Relaxed structures: Ba4As

One point defect at a time was put into Ba4As: As vacancy; Ba interstitial. The perfect cell has 25 atoms. Its lattice was held, and the atoms relaxed.

Ba4As (I4/m), relaxed in PBEsol:
{"group": "I4/m", "cell": {"a": 10.724, "c": 4.135}, "sites": [["As", "2a", 0, 0, 0], ["Ba", "8h", 0.053, 0.7653, 0.5]]}

Ba4As (I4/m), relaxed in r2SCAN:
{"group": "I4/m", "cell": {"a": 11.116, "c": 4.199}, "sites": [["As", "2a", 0, 0, 0], ["Ba", "8h", 0.0448, 0.2321, 0.5]]}

A neutral As vacancy in Ba4As (I4/m), 25-atom cell, relaxed in PBEsol:
{"group": "I4/m", "cell": {"a": 10.724, "c": 20.677}, "sites": [["As", "4e", 0, 0, 0.1929], ["As", "4e", 0, 0, 0.399], ["Ba", "8h", 0.0597, 0.2334, 0.5], ["Ba", "16i", 0.0538, 0.2333, 0.2976], ["Ba", "16i", 0.0566, 0.2481, 0.1034]]}

A neutral As vacancy in Ba4As (I4/m), 25-atom cell, relaxed in r2SCAN:
{"group": "I4/m", "cell": {"a": 11.116, "c": 20.996}, "sites": [["As", "4e", 0, 0, 0.1928], ["As", "4e", 0, 0, 0.3987], ["Ba", "8h", 0.0531, 0.2312, 0.5], ["Ba", "16i", 0.0438, 0.2316, 0.2979], ["Ba", "16i", 0.0495, 0.2439, 0.1032]]}

A neutral Ba interstitial in Ba4As (I4/m), 25-atom cell, relaxed in PBEsol:
{"group": "C2/m", "cell": {"a": 15.165, "b": 20.677, "c": 10.724, "beta": 135.0}, "sites": [["As", "2c", 0, 0, 0.5], ["As", "4h", 0, 0.2058, 0.5], ["As", "4h", 0, 0.4001, 0.5], ["Ba", "2a", 0, 0, 0], ["Ba", "4i", 0.1312, 0.5, 0.8286], ["Ba", "4i", 0.1858, 0.5, 0.55], ["Ba", "8j", 0.0355, 0.108, 0.7583], ["Ba", "8j", 0.0458, 0.3024, 0.7814], ["Ba", "8j", 0.2424, 0.1026, 0.7048], ["Ba", "8j", 0.2431, 0.3061, 0.6996]]}
